Relaxed structures: Si2As2O

Films of Si2As2O with (010) faces were cut to different thicknesses. Each has the bulk's composition, and bare surfaces. Indices refer to the conventional cell of the ordered crystal (Cmc21). The in-plane lattice was held at the bulk's, and all atoms relaxed.

The (010) surface of Si2As2O (Cmc21), 6.3 Å film, relaxed in PBEsol (Quantum ESPRESSO):
20
Lattice="10.3907 0 0 0 6.0157 0 0 0 17.2285" pbc="T T F"
As 3.604 0.885 7.074
As 6.787 0.885 7.074
As 1.592 3.893 7.074
As 8.799 3.893 7.074
O 0 1.053 7.201
O 5.195 4.06 7.201
Si 1.462 1.575 7.817
Si 8.928 1.575 7.817
Si 3.733 4.582 7.817
Si 6.658 4.582 7.817
Si 3.733 1.575 9.411
Si 6.658 1.575 9.411
Si 1.462 4.582 9.411
Si 8.928 4.582 9.411
O 5.195 1.053 10.028
O 0 4.06 10.028
As 1.592 0.885 10.155
As 8.799 0.885 10.155
As 3.604 3.893 10.155
As 6.787 3.893 10.155

The (010) surface of Si2As2O (Cmc21), 9.5 Å film, relaxed in PBEsol (Quantum ESPRESSO):
30
Lattice="10.3907 0 0 0 6.0157 0 0 0 20.3818" pbc="T T F"
O 0 1.07 7.232
As 1.568 3.936 7.168
As 8.823 3.936 7.168
As 3.623 0.906 7.304
As 6.767 0.906 7.304
O 5.195 4.093 7.304
Si 1.451 1.706 7.735
Si 8.94 1.706 7.735
Si 3.681 4.569 7.835
Si 6.71 4.569 7.835
Si 3.726 1.466 9.649
Si 6.665 1.466 9.649
As 1.514 0.85 10.224
O 5.195 0.923 10.202
As 8.876 0.85 10.224
O 0 3.931 10.18
As 3.681 3.858 10.158
As 6.71 3.858 10.158
Si 1.47 4.474 10.732
Si 8.921 4.474 10.732
Si 1.514 1.562 12.547
Si 8.876 1.562 12.547
Si 3.745 4.714 12.646
Si 6.646 4.714 12.646
O 0 1.085 13.078
As 1.572 3.914 13.078
As 8.819 3.914 13.078
O 5.195 4.077 13.15
As 3.627 0.929 13.214
As 6.763 0.929 13.214

The (010) surface of Si2As2O (Cmc21), 12.6 Å film, relaxed in PBEsol (Quantum ESPRESSO):
40
Lattice="10.3907 0 0 0 6.0157 0 0 0 23.535" pbc="T T F"
As 1.648 3.958 6.569
As 8.742 3.958 6.569
O 0 1.141 7.218
O 5.195 4.098 7.198
Si 1.495 1.861 7.327
Si 8.896 1.861 7.327
As 3.609 0.833 7.386
As 6.782 0.833 7.386
Si 3.633 4.443 7.706
Si 6.758 4.443 7.706
Si 3.702 1.501 9.678
Si 6.689 1.501 9.678
As 3.644 3.867 10.02
As 6.747 3.867 10.02
O 5.195 1.022 10.246
O 0 4.03 10.215
As 1.575 0.873 10.466
As 8.816 0.873 10.466
Si 1.507 4.502 10.753
Si 8.883 4.502 10.753
Si 1.507 1.494 12.782
Si 8.883 1.494 12.782
As 1.575 3.881 13.07
As 8.816 3.881 13.07
O 0 1.022 13.32
O 5.195 4.03 13.289
As 3.644 0.859 13.515
As 6.747 0.859 13.515
Si 3.702 4.509 13.857
Si 6.689 4.509 13.857
Si 3.633 1.435 15.829
Si 6.758 1.435 15.829
As 3.609 3.841 16.149
As 6.782 3.841 16.149
Si 1.495 4.869 16.209
Si 8.896 4.869 16.209
O 5.195 1.09 16.337
O 0 4.149 16.317
As 1.648 0.95 16.966
As 8.742 0.95 16.966
